Crystal record: ZrTa2WC4 (C2/m)

ZrTa2WC4 was modelled from ZrNb2WC4 (C2/m; itself made from TaNbC2 by substitution) by replacing Nb by Ta.

Method
We optimised the atoms and lattice with plane-wave r2SCAN in our DFT code, keeping the symmetry. For comparison we relaxed it with the hybrid HSE06 (our DFT code), the machine-learned potential SevenNet-l3i5 and the hybrid HISS (our DFT code).

Computing times, on virtual CPUs of a shared AMD EPYC server
Method | k-points | One run
r2SCAN (our DFT code) | 12×12×7 | 1.8 min on 1 CPU
r2SCAN+D3(BJ)+SOC (our DFT code) | 12×12×7 | 2.7 min on 2 CPUs
HSE06 (our DFT code) | 10×10×6 | 73 s on 6 CPUs
HISS (our DFT code) | 10×10×6 | 1.7 min on 6 CPUs
SevenNet-l3i5 | n/a | under 1 s on 1 CPU
One run is the wall time to compute the 8-atom cell from scratch, at fixed geometry with those k-points, plus any analysis of its bands, orbitals and charges, which differs between methods.

The formation energy's elemental references include diamond-cubic C. HSE06 tends to make a metal's bands too wide and its moments too large, so a GGA is often nearer to measurement. HISS tends to make a metal's bands too wide and its moments too large, so a GGA is often nearer to measurement. HISS is a doubly range-separated hybrid on PBE, with exact exchange only at middle range. The density of states is a broadened average over interpolated bands, and can be 20% or more from the value at the Fermi level itself.

Structure
The crystal is monoclinic (C2/m). Its primitive cell in extended XYZ format, in Å:
8
Lattice="5.2665 -1.5842 -0.0009 5.2665 1.5842 -0.0009 -0.9544 0 5.4242" pbc="T T T"
C 1.018 0 1.999
C 3.83 0 0.628
C 5.749 0 4.794
C 8.56 0 3.423
Zr 4.789 0 2.711
Ta 7.663 0 1.337
Ta 1.916 0 4.085
W 0 0 0

Properties
Method | Formation energy (eV/atom) | Volume per atom (Å³) | Bulk modulus (GPa) | Density of states at E_F (states/eV per atom)
r2SCAN | −0.605 | 11.31 | n/a | 0.36
HSE06 | −0.584 | 11.17 | n/a | 0.29
SevenNet-l3i5 | −0.504 | 11.56 | 269 | n/a
HISS | n/a | 11.08 | n/a | 0.27

It has no band gap in r2SCAN, and the states at the Fermi level are mainly W d and Ta d. It has none in HSE06 or HISS either. SOGGA11 in the program VASP disagrees on the formation energy, giving −0.792 eV/atom.

Stability
At 0 K, SevenNet-l3i5 finds no imaginary vibration in a supercell of 64 atoms.